Relaxed structures: BiSb3Se3Te3

Biaxial strain was applied to BiSb3Se3Te3 in the (001) plane. Positive strain is tensile. Indices refer to the conventional cell of the ordered crystal (Cm). On the hexagonal axes of the simpler crystal in which Se and Sb aren't told apart, (001) is of the type {0001}. The atoms and the rest of the lattice relaxed, so that the only stress is the imposed one.

BiSb3Se3Te3 (R3m), +0.8% biaxial strain in the (001) plane, relaxed in PBE+D3(BJ) (VASP):
{"group": "Cm", "cell": {"a": 7.301, "b": 4.211, "c": 19.271, "beta": 97.2}, "sites": [["Bi", "2a", 0.2029, 0, 0.6082], ["Sb", "2a", 0.1982, 0.5, 0.0959], ["Sb", "2a", 0.2983, 0.5, 0.3931], ["Sb", "2a", 0.3039, 0, 0.9112], ["Se", "2a", 0.0015, 0, 0.0055], ["Se", "2a", 0.3907, 0, 0.1736], ["Se", "2a", 0.3967, 0.5, 0.6899], ["Te", "2a", 0.1012, 0, 0.3026], ["Te", "2a", 0.1069, 0.5, 0.8206], ["Te", "2a", 0.4999, 0, 0.4995]]}

BiSb3Se3Te3 (R3m), +1.6% biaxial strain in the (001) plane, relaxed in PBE+D3(BJ) (VASP):
{"group": "Cm", "cell": {"a": 7.359, "b": 4.245, "c": 19.108, "beta": 97.32}, "sites": [["Bi", "2a", 0.2028, 0, 0.6084], ["Sb", "2a", 0.1983, 0.5, 0.096], ["Sb", "2a", 0.2982, 0.5, 0.3928], ["Sb", "2a", 0.3039, 0, 0.9112], ["Se", "2a", 0.0016, 0, 0.0056], ["Se", "2a", 0.3907, 0, 0.1736], ["Se", "2a", 0.3966, 0.5, 0.6899], ["Te", "2a", 0.1011, 0, 0.3024], ["Te", "2a", 0.1069, 0.5, 0.8206], ["Te", "2a", 0.4998, 0, 0.4996]]}

BiSb3Se3Te3 (R3m), +2.4% biaxial strain in the (001) plane, relaxed in PBE+D3(BJ) (VASP):
{"group": "Cm", "cell": {"a": 7.417, "b": 4.278, "c": 18.938, "beta": 97.44}, "sites": [["Bi", "2a", 0.2028, 0, 0.6085], ["Sb", "2a", 0.1984, 0.5, 0.0962], ["Sb", "2a", 0.2981, 0.5, 0.3925], ["Sb", "2a", 0.304, 0, 0.9111], ["Se", "2a", 0.0017, 0, 0.0058], ["Se", "2a", 0.3908, 0, 0.1737], ["Se", "2a", 0.3966, 0.5, 0.69], ["Te", "2a", 0.1009, 0, 0.302], ["Te", "2a", 0.1069, 0.5, 0.8205], ["Te", "2a", 0.4998, 0, 0.4996]]}

BiSb3Se3Te3 (R3m), +2.4% biaxial strain in the (001) plane, other dimensions held, relaxed in PBE+D3(BJ) (VASP):
{"group": "Cm", "cell": {"a": 7.417, "b": 4.278, "c": 19.457, "beta": 97.25}, "sites": [["Bi", "2a", 0.2022, 0, 0.607], ["Sb", "2a", 0.1981, 0.5, 0.0951], ["Sb", "2a", 0.2986, 0.5, 0.3944], ["Sb", "2a", 0.3045, 0, 0.9125], ["Se", "2a", 0.0016, 0, 0.0053], ["Se", "2a", 0.3898, 0, 0.1708], ["Se", "2a", 0.3952, 0.5, 0.6864], ["Te", "2a", 0.1022, 0, 0.3057], ["Te", "2a", 0.108, 0.5, 0.8234], ["Te", "2a", 0.4997, 0, 0.4994]]}
